Relaxed structures: Cs2TeI6

In Cs2TeI6, every Te atom was replaced by Zr or Hf. Each began in the structure of Cs2TeI6, and the atoms and the lattice relaxed within its symmetry.

Cs2TeI6 (Fm-3m), relaxed in PW91 (SIESTA):
{"group": "Fm-3m", "cell": {"a": 11.955}, "sites": [["Cs", "8c", 0.25, 0.25, 0.25], ["I", "24e", 0, 0, 0.2511], ["Te", "4a", 0, 0, 0]]}

Cs2HfI6 (Fm-3m), relaxed in PBEsol (VASP):
{"group": "Fm-3m", "cell": {"a": 11.519}, "sites": [["Cs", "8c", 0.25, 0.25, 0.25], ["Hf", "4a", 0, 0, 0], ["I", "24e", 0, 0, 0.2453]]}

Cs2HfI6 (Fm-3m), relaxed in PW91 (SIESTA):
{"group": "Fm-3m", "cell": {"a": 11.842}, "sites": [["Cs", "8c", 0.25, 0.25, 0.25], ["Hf", "4a", 0, 0, 0], ["I", "24e", 0, 0, 0.2417]]}
